Relaxed structures: Sc2CoIn

Biaxial strain was applied to Sc2CoIn in the (100) plane. Positive strain is tensile. The atoms and the rest of the lattice relaxed, so that the only stress is the imposed one.

Sc2CoIn (P4/mmm), spin-polarized, relaxed in r2SCAN:
{"group": "P4/mmm", "cell": {"a": 3.278, "c": 7.105}, "sites": [["Co", "1c", 0.5, 0.5, 0], ["In", "1d", 0.5, 0.5, 0.5], ["Sc", "2g", 0, 0, 0.212]]}

Sc2CoIn (P4/mmm), spin-polarized, relaxed in HSE06:
{"group": "P4/mmm", "cell": {"a": 3.311, "c": 7.123}, "sites": [["Co", "1c", 0.5, 0.5, 0], ["In", "1d", 0.5, 0.5, 0.5], ["Sc", "2g", 0, 0, 0.2136]]}

Sc2CoIn (P4/mmm), spin-polarized, relaxed in HISS:
{"group": "P4/mmm", "cell": {"a": 3.332, "c": 7.041}, "sites": [["Co", "1c", 0.5, 0.5, 0], ["In", "1d", 0.5, 0.5, 0.5], ["Sc", "2g", 0, 0, 0.2163]]}

Sc2CoIn (P4/mmm), -0.5% biaxial strain in the (100) plane, spin-polarized, relaxed in r2SCAN:
{"group": "Pmmm", "cell": {"a": 3.261, "b": 3.29, "c": 7.069}, "sites": [["Co", "1f", 0.5, 0.5, 0], ["In", "1h", 0.5, 0.5, 0.5], ["Sc", "2q", 0, 0, 0.2123]]}

Sc2CoIn (P4/mmm), -0.5% biaxial strain in the (100) plane, spin-polarized, relaxed in PBEsol:
{"group": "Pmmm", "cell": {"a": 3.137, "b": 3.167, "c": 7.304}, "sites": [["Co", "1f", 0.5, 0.5, 0], ["In", "1h", 0.5, 0.5, 0.5], ["Sc", "2q", 0, 0, 0.2044]]}

Sc2CoIn (P4/mmm), -0.5% biaxial strain in the (100) plane, spin-polarized, relaxed in HSE06:
{"group": "Pmmm", "cell": {"a": 3.293, "b": 3.329, "c": 7.091}, "sites": [["Co", "1f", 0.5, 0.5, 0], ["In", "1h", 0.5, 0.5, 0.5], ["Sc", "2q", 0, 0, 0.214]]}

Sc2CoIn (P4/mmm), -0.5% biaxial strain in the (100) plane, spin-polarized, relaxed in HISS:
{"group": "Pmmm", "cell": {"a": 3.316, "b": 3.353, "c": 7.003}, "sites": [["Co", "1f", 0.5, 0.5, 0], ["In", "1h", 0.5, 0.5, 0.5], ["Sc", "2q", 0, 0, 0.2167]]}

Sc2CoIn (P4/mmm), -1% biaxial strain in the (100) plane, spin-polarized, relaxed in r2SCAN:
{"group": "Pmmm", "cell": {"a": 3.245, "b": 3.302, "c": 7.034}, "sites": [["Co", "1f", 0.5, 0.5, 0], ["In", "1h", 0.5, 0.5, 0.5], ["Sc", "2q", 0, 0, 0.2126]]}

Sc2CoIn (P4/mmm), -1% biaxial strain in the (100) plane, spin-polarized, relaxed in PBEsol:
{"group": "Pmmm", "cell": {"a": 3.121, "b": 3.182, "c": 7.267}, "sites": [["Co", "1f", 0.5, 0.5, 0], ["In", "1h", 0.5, 0.5, 0.5], ["Sc", "2q", 0, 0, 0.2051]]}

Sc2CoIn (P4/mmm), -1% biaxial strain in the (100) plane, spin-polarized, relaxed in HSE06:
{"group": "Pmmm", "cell": {"a": 3.277, "b": 3.346, "c": 7.055}, "sites": [["Co", "1f", 0.5, 0.5, 0], ["In", "1h", 0.5, 0.5, 0.5], ["Sc", "2q", 0, 0, 0.2145]]}

Sc2CoIn (P4/mmm), -1% biaxial strain in the (100) plane, spin-polarized, relaxed in HISS:
{"group": "Pmmm", "cell": {"a": 3.299, "b": 3.373, "c": 6.967}, "sites": [["Co", "1f", 0.5, 0.5, 0], ["In", "1h", 0.5, 0.5, 0.5], ["Sc", "2q", 0, 0, 0.2169]]}

Sc2CoIn (P4/mmm), -1.5% biaxial strain in the (100) plane, spin-polarized, relaxed in r2SCAN:
{"group": "Pmmm", "cell": {"a": 3.228, "b": 3.316, "c": 6.998}, "sites": [["Co", "1f", 0.5, 0.5, 0], ["In", "1h", 0.5, 0.5, 0.5], ["Sc", "2q", 0, 0, 0.2129]]}

Sc2CoIn (P4/mmm), -1.5% biaxial strain in the (100) plane, spin-polarized, relaxed in PBEsol:
{"group": "Pmmm", "cell": {"a": 3.105, "b": 3.196, "c": 7.23}, "sites": [["Co", "1f", 0.5, 0.5, 0], ["In", "1h", 0.5, 0.5, 0.5], ["Sc", "2q", 0, 0, 0.2058]]}

Sc2CoIn (P4/mmm), -1.5% biaxial strain in the (100) plane, spin-polarized, relaxed in HSE06:
{"group": "Pmmm", "cell": {"a": 3.26, "b": 3.362, "c": 7.02}, "sites": [["Co", "1f", 0.5, 0.5, 0], ["In", "1h", 0.5, 0.5, 0.5], ["Sc", "2q", 0, 0, 0.215]]}

Sc2CoIn (P4/mmm), -1.5% biaxial strain in the (100) plane, spin-polarized, relaxed in HISS:
{"group": "Pmmm", "cell": {"a": 3.283, "b": 3.393, "c": 6.932}, "sites": [["Co", "1f", 0.5, 0.5, 0], ["In", "1h", 0.5, 0.5, 0.5], ["Sc", "2q", 0, 0, 0.217]]}

Sc2CoIn (P4/mmm), -1.5% biaxial strain in the (100) plane, other dimensions held, spin-polarized, relaxed in r2SCAN:
{"group": "Pmmm", "cell": {"a": 3.228, "b": 3.278, "c": 6.998}, "sites": [["Co", "1f", 0.5, 0.5, 0], ["In", "1h", 0.5, 0.5, 0.5], ["Sc", "2q", 0, 0, 0.2128]]}

Sc2CoIn (P4/mmm), -1.5% biaxial strain in the (100) plane, other dimensions held, spin-polarized, relaxed in PBEsol:
{"group": "Pmmm", "cell": {"a": 3.105, "b": 3.153, "c": 7.23}, "sites": [["Co", "1f", 0.5, 0.5, 0], ["In", "1h", 0.5, 0.5, 0.5], ["Sc", "2q", 0, 0, 0.2055]]}

Sc2CoIn (P4/mmm), -1.5% biaxial strain in the (100) plane, other dimensions held, spin-polarized, relaxed in HSE06:
{"group": "Pmmm", "cell": {"a": 3.26, "b": 3.31, "c": 7.02}, "sites": [["Co", "1f", 0.5, 0.5, 0], ["In", "1h", 0.5, 0.5, 0.5], ["Sc", "2q", 0, 0, 0.2144]]}

Sc2CoIn (P4/mmm), -1.5% biaxial strain in the (100) plane, other dimensions held, spin-polarized, relaxed in HISS:
{"group": "Pmmm", "cell": {"a": 3.283, "b": 3.333, "c": 6.932}, "sites": [["Co", "1f", 0.5, 0.5, 0], ["In", "1h", 0.5, 0.5, 0.5], ["Sc", "2q", 0, 0, 0.2169]]}
